Tetragonal Y4LuP5 from first principles

This crystal was built from Y4ScP5 (I4/m) by replacing Sc by Lu.

Structure relaxed by r2SCAN in the program VASP. Relaxed separately: PBEsol (VASP), the machine-learned potential PET-OMat-S and OFR2 (VASP).

Computing times, on virtual CPUs of a shared Intel Xeon server
Method | k-points | One run
r2SCAN (VASP) | 6×6×6 | not given
r2SCAN (GPAW) | 6×6×6 | 49 min on 8 CPUs
PBEsol (VASP) | 6×6×6 | not given
OFR2 (VASP) | 6×6×6 | not given
HSE06 (VASP) | 6×6×6 | not given
PET-OMat-S | n/a | under 1 s on 1 CPU
One run is the wall time to compute the 10-atom cell from scratch, at fixed geometry with those k-points, plus any analysis of its bands, orbitals and charges, which differs between methods. HSE06 (VASP) takes its exact exchange from every second k-point along each axis.

The formation energy's elemental references include orthorhombic P. OFR2 is an orbital-free form of r2SCAN, made for metals, which takes the density's Laplacian in place of the kinetic energy density. The density of states is a broadened average over interpolated bands, and can be 20% or more from the value at the Fermi level itself.

The crystal is tetragonal (I4/m). Its primitive cell in fractional coordinates:
a, b, c = 6.922, 6.922, 6.922 Å; α, β, γ = 99.6°, 99.6°, 131.8°
P 0.5 0.5 0
P 0.0988 0.7033 0.802
P 0.9012 0.2967 0.198
P 0.2967 0.0988 0.3955
P 0.7033 0.9012 0.6045
Lu 0 0 0
Y 0.2002 0.4008 0.601
Y 0.7998 0.5992 0.399
Y 0.5992 0.2002 0.7993
Y 0.4008 0.7998 0.2007

Formation energy (eV/atom): r2SCAN gives −1.866, PBEsol gives −1.660, PET-OMat-S gives −1.644, OFR2 gives −1.763
Volume per atom (Å³): r2SCAN gives 22.57, PBEsol gives 21.64, PET-OMat-S gives 22.50, OFR2 gives 21.97
Bulk modulus (GPa): PET-OMat-S gives 84
Density of states at E_F (states/eV per atom): r2SCAN gives 0.07, PBEsol gives 0.12, OFR2 gives 0.10

It has no band gap in r2SCAN, and the states at the Fermi level are mainly Y d and P p. It has none in HSE06 either.

At 0 K, PET-OMat-S finds no imaginary vibration in a supercell of 80 atoms.